Relaxed structures: MoInO4

Films of MoInO4 with (001) faces were cut to different thicknesses. Each has the bulk's composition, and bare surfaces. Indices refer to the conventional cell of the ordered crystal (P21/c). The in-plane lattice was held at the bulk's, and all atoms relaxed.

MoInO4 (P21/c), spin-polarized, relaxed in PBEsol:
{"group": "P2_1/c", "cell": {"a": 7.535, "b": 5.199, "c": 7.443, "beta": 101.52}, "sites": [["In", "4e", 0.1589, 0.2388, 0.3523], ["Mo", "4e", 0.332, 0.7422, 0.1742], ["O", "4e", 0.1015, 0.5743, 0.1881], ["O", "4e", 0.1989, 0.0537, 0.0986], ["O", "4e", 0.3166, 0.6134, 0.9342], ["O", "4e", 0.4453, 0.0736, 0.7912]]}

The (001) surface of MoInO4 (P21/c), 3.6 Å film, spin-polarized, relaxed in PBEsol:
12
Lattice="7.5352 0 0 0 5.1995 0 0 0 15.688" pbc="T T F"
O 5.8 0.24 6.396
O 2.48 2.841 6.397
O 3.472 0.453 7.844
Mo 5.327 1.168 7.844
In 1.551 1.44 7.845
O 7.146 2.058 7.843
O 4.809 3.052 7.844
Mo 2.954 3.768 7.844
In 6.73 4.04 7.843
O 1.135 4.658 7.845
O 5.801 0.241 9.291
O 2.481 2.84 9.292

The (001) surface of MoInO4 (P21/c), 7.3 Å film, spin-polarized, relaxed in PBEsol:
24
Lattice="7.5352 0 0 0 5.1995 0 0 0 19.3336" pbc="T T F"
O 2.346 3.896 6.152
O 5.886 0.682 6.344
In 0.807 1.588 6.355
O 3.545 0.666 7.726
Mo 5.327 1.415 7.782
O 6.639 2.709 7.78
Mo 2.766 4.153 7.781
O 4.211 3.082 8.027
O 1.138 0.09 8.29
O 1.67 2.862 8.653
O 5.879 0.412 9.165
In 7.34 3.953 9.308
In 1.687 1.247 10.025
O 3.148 4.787 10.169
O 7.357 2.338 10.68
O 0.354 5.109 11.044
O 4.816 2.118 11.307
Mo 6.261 1.047 11.553
O 2.388 2.491 11.554
Mo 3.7 3.785 11.551
O 5.482 4.534 11.608
In 0.684 3.611 12.979
O 3.141 4.518 12.99
O 6.681 1.304 13.181
